Relaxed structures: HfTiSi2

Films of HfTiSi2 with (010) faces were cut to different thicknesses. Each has the bulk's composition, and bare surfaces. Indices refer to the conventional cell of the ordered crystal (P21/m). The in-plane lattice was held at the bulk's, and all atoms relaxed.

The (010) surface of HfTiSi2 (P21/m), 9.2 Å film, relaxed in PBEsol (VASP):
20
Lattice="6.6738 0 0 -0.0912 5.0971 0 0 0 20.3692" pbc="T T F"
Si 3.575 0.574 6.402
Si 0.221 1.972 6.42
Hf 4.465 3.161 6.613
Ti 1.084 4.507 6.726
Ti 5.495 0.603 8.28
Hf 2.126 1.916 8.314
Si 6.369 3.271 8.372
Si 2.961 4.412 8.353
Si 3.68 0.709 10.185
Si 0.218 1.745 10.185
Hf 4.469 3.211 10.185
Ti 1.127 4.428 10.185
Si 6.369 3.271 11.997
Si 2.961 4.412 12.016
Ti 5.495 0.603 12.089
Hf 2.126 1.916 12.056
Ti 1.084 4.507 13.643
Hf 4.465 3.161 13.756
Si 0.221 1.972 13.95
Si 3.575 0.574 13.968
